Relaxed structures: In4AlN2As3

One point defect at a time was put into In4AlN2As3: As vacancy (site 1 of 3); N interstitial; O interstitial. The perfect cell has 30 atoms. Its lattice was held, and the atoms relaxed.

In4AlN2As3 (P1), relaxed in r2SCAN:
30
Lattice="-5.8882 3.3993 0 0.0002 6.799 0 1.9627 -1.1331 -16.2642" pbc="T T T"
In -1.963 1.133 -15.796
In -3.925 4.532 -15.796
In 0 4.532 -15.796
As -1.962 1.133 -13.156
As -3.925 4.532 -13.156
As 0 4.532 -13.156
In 0 0.001 -11.993
In -1.962 3.4 -11.993
In -3.925 6.8 -11.993
As 0 0 -9.386
As -1.963 3.399 -9.386
As -3.925 6.799 -9.386
Al -3.925 2.266 -8.494
Al 0 2.266 -8.494
Al -1.962 5.666 -8.494
N -3.925 2.266 -6.628
N 0 2.266 -6.628
N -1.963 5.666 -6.628
In -1.963 1.133 -6.039
In -3.925 4.532 -6.039
In 0 4.533 -6.039
As -1.963 1.133 -3.416
As -3.926 4.532 -3.416
As 0 4.532 -3.416
In -0.001 0.001 -2.255
In -1.963 3.4 -2.255
In -3.926 6.8 -2.255
N 0 0 -0.093
N -1.963 3.399 -0.093
N -3.925 6.798 -0.093

In4AlN2As3 (P1), relaxed in PBEsol:
30
Lattice="-5.8569 3.3818 0.0009 -0.0002 6.7632 -0.0009 1.956 -1.1251 -16.2725" pbc="T T T"
In -1.948 1.129 -15.816
In -3.901 4.511 -15.816
In 0.004 4.51 -15.817
As -1.95 1.129 -13.172
As -3.903 4.511 -13.172
As 0.002 4.51 -13.173
In 0.002 0.003 -11.99
In -1.951 3.385 -11.99
In -3.903 6.766 -11.99
As -1.951 3.383 -9.395
As -3.903 6.764 -9.395
As 0.001 6.764 -9.396
Al -3.903 2.255 -8.49
Al 0.002 2.255 -8.491
Al -1.951 5.637 -8.491
N -3.903 2.255 -6.619
N 0.002 2.255 -6.619
N -1.95 5.637 -6.619
In -1.95 1.128 -6.052
In -3.903 4.509 -6.052
In 0.002 4.509 -6.053
As -1.951 1.127 -3.427
As -3.903 4.509 -3.427
As 0.001 4.508 -3.428
In 0.001 0.001 -2.243
In -1.952 3.383 -2.243
In -3.904 6.764 -2.243
N 0 0 -0.087
N -1.952 3.381 -0.087
N -3.905 6.763 -0.087

A neutral As vacancy (site 1 of 3) in In4AlN2As3 (P1), 30-atom cell, relaxed in r2SCAN:
29
Lattice="-5.8882 3.3993 0 0.0002 6.799 0 1.9627 -1.1331 -16.2642" pbc="T T T"
In -1.964 1.134 -15.98
In -3.926 4.534 -15.732
In -0.001 4.534 -15.732
As -3.922 4.532 -13.063
As 0 4.532 -13.063
In -0.335 0.195 -12.045
In -1.961 3.008 -12.044
In -3.588 6.993 -12.044
As -1.963 3.394 -9.416
As -3.922 6.8 -9.416
As -0.004 6.8 -9.418
Al -0.01 2.26 -8.512
Al -1.963 5.676 -8.512
Al -3.916 9.059 -8.511
N -3.937 2.272 -6.638
N 0.011 2.272 -6.638
N -1.963 5.653 -6.638
In -1.962 1.132 -6.05
In -3.926 4.534 -6.042
In -0.001 4.532 -6.042
As -1.979 1.143 -3.407
As -3.926 4.514 -3.4
As 0.016 4.542 -3.4
In -0.024 0.015 -2.238
In -1.94 3.412 -2.238
In -3.925 6.774 -2.238
N 0.005 -0.003 -0.047
N -1.969 3.395 -0.046
N -3.925 6.807 -0.046

A neutral As vacancy (site 1 of 3) in In4AlN2As3 (P1), 30-atom cell, relaxed in PBEsol:
29
Lattice="-5.8569 3.3818 0.0009 -0.0002 6.7632 -0.0009 1.956 -1.1251 -16.2725" pbc="T T T"
In -1.95 1.132 -15.965
In -3.902 4.513 -15.728
In 0.003 4.512 -15.728
As -3.903 4.507 -13.065
As 0.004 4.507 -13.067
In -1.949 2.973 -12.06
In -3.546 6.964 -12.06
In -0.354 6.965 -12.059
As 0.002 0.001 -9.44
As -1.95 3.382 -9.44
As -3.902 6.764 -9.441
Al -3.889 2.247 -8.52
Al -0.011 2.248 -8.521
Al -1.95 5.652 -8.52
N -3.914 2.262 -6.637
N 0.013 2.262 -6.638
N -1.95 5.624 -6.637
In -1.949 1.128 -6.072
In -3.903 4.511 -6.065
In 0.001 4.509 -6.066
As -1.97 1.138 -3.418
As -3.904 4.49 -3.411
As 0.018 4.519 -3.412
In -0.025 0.017 -2.214
In -1.93 3.397 -2.213
In -3.905 6.74 -2.213
N 0.003 -0.001 -0.033
N -1.957 3.38 -0.033
N -3.904 6.77 -0.032

A neutral N interstitial in In4AlN2As3 (P1), 30-atom cell, relaxed in r2SCAN:
31
Lattice="-5.8882 3.3993 0 0.0002 6.799 0 1.9627 -1.1331 -16.2642" pbc="T T T"
N -3.437 2.555 -16.079
In -0.241 4.403 -15.773
In -1.604 1.073 -15.643
In -3.808 4.882 -15.626
As 0.057 4.569 -13.168
As -1.95 1.16 -13.071
As -3.901 4.555 -13.054
In 0.007 0.006 -11.957
In -1.888 3.448 -11.971
In -3.919 6.824 -11.935
As -1.96 3.393 -9.374
As -0.015 6.783 -9.371
As -3.936 6.808 -9.346
Al -0.003 2.245 -8.493
Al -3.936 2.282 -8.49
Al -1.98 5.653 -8.486
N -0.008 2.234 -6.633
N -3.947 2.28 -6.63
N -1.98 5.654 -6.624
In -0.013 4.508 -6.114
In -1.989 7.93 -6.101
In -3.935 4.527 -6.015
As -0.064 4.347 -3.521
As -2.138 7.945 -3.503
As -3.936 4.515 -3.362
In -0.138 6.695 -2.688
In -1.991 3.332 -2.228
In -3.994 6.789 -2.225
N -0.418 6.551 -0.49
N -1.85 3.387 -0.073
N -3.893 6.908 -0.071

A neutral N interstitial in In4AlN2As3 (P1), 30-atom cell, relaxed in PBEsol:
31
Lattice="-5.8569 3.3818 0.0009 -0.0002 6.7632 -0.0009 1.956 -1.1251 -16.2725" pbc="T T T"
N -3.401 2.55 -16.098
In -0.223 4.385 -15.803
In -1.593 1.08 -15.651
In -3.772 4.849 -15.637
As 0.07 4.548 -13.191
As -1.941 1.158 -13.081
As -3.874 4.53 -13.065
In 0.008 0.006 -11.954
In -1.864 3.438 -11.967
In -3.898 6.789 -11.923
As -1.947 3.376 -9.384
As -0.017 6.747 -9.382
As -3.915 6.775 -9.348
Al -0.002 2.232 -8.488
Al -3.915 2.276 -8.485
Al -1.969 5.622 -8.48
N -0.007 2.222 -6.623
N -3.925 2.272 -6.62
N -1.969 5.625 -6.613
In -0.011 4.488 -6.13
In -1.977 7.888 -6.119
In -3.915 4.505 -6.022
As -0.07 4.303 -3.535
As -2.152 7.91 -3.521
As -3.916 4.492 -3.371
In -0.155 6.654 -2.701
In -1.988 3.31 -2.209
In -3.982 6.751 -2.205
N -0.406 6.524 -0.508
N -1.828 3.366 -0.065
N -3.864 6.881 -0.062

A neutral O interstitial in In4AlN2As3 (P1), 30-atom cell, relaxed in r2SCAN:
31
Lattice="-5.8882 3.3993 0 0.0002 6.799 0 1.9627 -1.1331 -16.2642" pbc="T T T"
In -1.657 1.514 -15.775
In 0.771 4.062 -15.774
In -3.972 4.066 -15.552
As -1.543 5.127 -15.125
As -2.132 7.958 -13.118
As -4.183 4.462 -12.928
O -0.189 4.483 -12.276
In -4.255 6.889 -11.964
In -1.997 3.451 -11.891
In -0.276 6.556 -11.916
As -3.955 6.815 -9.356
As -1.991 3.392 -9.292
As -0.058 6.783 -9.312
Al -0.005 2.258 -8.454
Al -2.011 5.66 -8.438
Al -3.963 9.076 -8.439
N -3.933 2.285 -6.573
N 0.016 2.259 -6.589
N -2.003 5.668 -6.577
In -1.964 1.139 -6.053
In -0.014 4.536 -6.058
In -3.922 4.547 -5.934
As -1.765 1.078 -3.471
As 0.188 4.504 -3.482
As -3.685 4.552 -3.266
In 0.196 -0.048 -2.314
In -1.68 3.294 -2.277
In -3.738 6.885 -2.23
N -3.862 7.463 -0.23
N -5.64 10.051 -0.159
N -1.544 3.146 -0.11

A neutral O interstitial in In4AlN2As3 (P1), 30-atom cell, relaxed in PBEsol:
31
Lattice="-5.8569 3.3818 0.0009 -0.0002 6.7632 -0.0009 1.956 -1.1251 -16.2725" pbc="T T T"
In -1.637 1.536 -15.789
In 0.802 4.057 -15.738
In -3.944 4.059 -15.574
As -1.522 5.107 -15.041
As -2.127 7.897 -13.152
As -4.159 4.43 -12.954
O -0.202 4.447 -12.332
In -4.241 6.843 -11.981
In -1.995 3.408 -11.898
In -0.281 6.512 -11.933
As -3.933 6.782 -9.377
As -1.979 3.375 -9.307
As -0.055 6.748 -9.339
Al -0.003 2.247 -8.459
Al -1.998 5.635 -8.444
Al -3.943 9.029 -8.442
N 0.013 2.247 -6.586
N -3.912 2.279 -6.568
N -1.989 5.643 -6.576
In -1.956 1.135 -6.064
In -0.014 4.515 -6.078
In -3.902 4.528 -5.955
As -1.776 1.064 -3.465
As 0.22 4.463 -3.496
As -3.65 4.549 -3.285
In 0.206 -0.05 -2.334
In -1.658 3.287 -2.275
In -3.715 6.84 -2.153
N -5.597 3.253 -0.186
N -3.895 7.411 -0.157
N -1.532 3.151 -0.116
